Relaxed structures: LaYAsSb

Films of LaYAsSb with (11-20) faces were cut to different thicknesses. Each has the bulk's composition, and bare surfaces. The in-plane lattice was held at the bulk's, and all atoms relaxed.

The (11-20) surface of LaYAsSb (R3m), 4.3 Å film, relaxed in r2SCAN:
8
Lattice="7.6165 -0.0052 0 -2.5072 7.1493 0 0 0 15.1526" pbc="T T F"
Sb 1.457 1.67 6.232
La -1.215 3.716 6.61
As 3.893 5.52 6.678
Y 1.482 7.121 6.983
Y 2.736 3.546 8.17
La 0.039 0.142 8.543
As 5.146 1.945 8.475
Sb 0.203 5.244 8.92

The (11-20) surface of LaYAsSb (R3m), 4.3 Å film, relaxed in PBEsol:
8
Lattice="7.5114 0 0 -2.4678 7.0371 0 0 0 15.1526" pbc="T T F"
Sb 1.425 1.641 6.247
La -1.192 3.667 6.589
As 3.855 5.438 6.696
Y 1.464 7.005 6.966
Y 2.698 3.487 8.186
As 5.088 1.92 8.457
La 0.042 0.149 8.564
Sb 0.191 5.16 8.905

The (11-20) surface of LaYAsSb (R3m), 6.5 Å film, relaxed in r2SCAN:
12
Lattice="7.6165 -0.0052 0 -2.5072 7.1493 0 0 0 17.3053" pbc="T T F"
Sb 1.687 1.838 6.238
La 6.134 3.616 6.452
As 3.868 5.462 6.582
Y 1.538 7.138 6.776
La 0.106 0.111 8.653
As 5.175 1.854 8.653
Y 2.743 3.615 8.653
Sb 0.113 5.235 8.653
Y 1.538 7.138 10.529
As 3.868 5.462 10.724
La 6.134 3.616 10.854
Sb 1.687 1.838 11.067

The (11-20) surface of LaYAsSb (R3m), 6.5 Å film, relaxed in PBEsol:
12
Lattice="7.5114 0 0 -2.4678 7.0371 0 0 0 17.3053" pbc="T T F"
Sb 1.613 1.86 6.28
La 6.115 3.518 6.481
As 3.825 5.37 6.586
Y 1.513 7.032 6.787
La 0.084 0.086 8.653
As 5.095 1.822 8.653
Y 2.722 3.584 8.653
Sb 0.111 5.166 8.653
Y 1.513 7.032 10.518
As 3.825 5.37 10.719
La 6.115 3.518 10.824
Sb 1.613 1.86 11.025

The (11-20) surface of LaYAsSb (R3m), 8.6 Å film, relaxed in r2SCAN:
16
Lattice="7.6165 -0.0052 0 -2.5072 7.1493 0 0 0 19.4579" pbc="T T F"
Sb 1.553 1.806 6.248
La 6.3 3.623 6.531
As 3.826 5.403 6.563
Y 4.041 0.045 6.787
La 0.039 0.047 8.484
Y 2.751 3.609 8.484
As 5.161 1.86 8.614
Sb 0.194 5.356 8.643
Sb 1.447 1.781 10.815
As 3.907 5.435 10.844
Y 4.005 0.035 10.974
La -1.215 3.622 10.974
Y 2.787 3.62 12.671
La 7.554 0.049 12.927
As 5.079 1.828 12.895
Sb 0.3 5.38 13.21

The (11-20) surface of LaYAsSb (R3m), 8.6 Å film, relaxed in PBEsol:
16
Lattice="7.5114 0 0 -2.4678 7.0371 0 0 0 19.4579" pbc="T T F"
Sb 1.535 1.802 6.307
La 6.211 3.555 6.569
As 3.773 5.311 6.591
Y 3.99 0.05 6.815
La 0.036 0.04 8.514
Y 2.724 3.569 8.551
As 5.092 1.831 8.659
Sb 0.188 5.271 8.66
Sb 1.422 1.752 10.798
As 3.858 5.349 10.799
Y 3.958 0.05 10.907
La -1.198 3.559 10.944
Y 2.757 3.569 12.643
La 7.444 0.036 12.889
As 5.007 1.792 12.867
Sb 0.301 5.321 13.151

The (11-20) surface of LaYAsSb (R3m), 10.8 Å film, relaxed in r2SCAN:
20
Lattice="7.6165 -0.0052 0 -2.5072 7.1493 0 0 0 21.6106" pbc="T T F"
Sb 1.576 1.814 6.219
La 6.265 3.629 6.482
As 3.847 5.421 6.523
Y 4.042 0.021 6.726
Y 2.755 3.634 8.539
La 0.049 0.045 8.552
As 5.145 1.827 8.592
Sb 0.188 5.354 8.618
Y 4.034 0.054 10.805
Sb 1.51 1.877 10.805
La 6.321 3.563 10.805
As 3.871 5.388 10.805
As 5.145 1.827 13.019
Sb 0.188 5.354 12.992
La 0.049 0.045 13.059
Y 2.755 3.634 13.071
Y 4.042 0.021 14.884
La 6.265 3.629 15.129
As 3.847 5.421 15.087
Sb 1.576 1.814 15.391

The (11-20) surface of LaYAsSb (R3m), 10.8 Å film, relaxed in PBEsol:
20
Lattice="7.5114 0 0 -2.4678 7.0371 0 0 0 21.6106" pbc="T T F"
Sb 1.542 1.816 6.289
La 6.203 3.557 6.552
As 3.793 5.327 6.563
Y 3.989 0.025 6.773
La 0.037 0.034 8.601
As 5.071 1.799 8.631
Y 2.729 3.589 8.603
Sb 0.188 5.279 8.663
Y 3.981 0.068 10.805
Sb 1.479 1.845 10.805
La 6.242 3.503 10.805
As 3.823 5.307 10.805
Sb 0.188 5.279 12.948
La 0.037 0.034 13.009
As 5.071 1.799 12.979
Y 2.729 3.589 13.008
Y 3.989 0.025 14.837
As 3.793 5.327 15.048
La 6.203 3.557 15.058
Sb 1.542 1.816 15.322
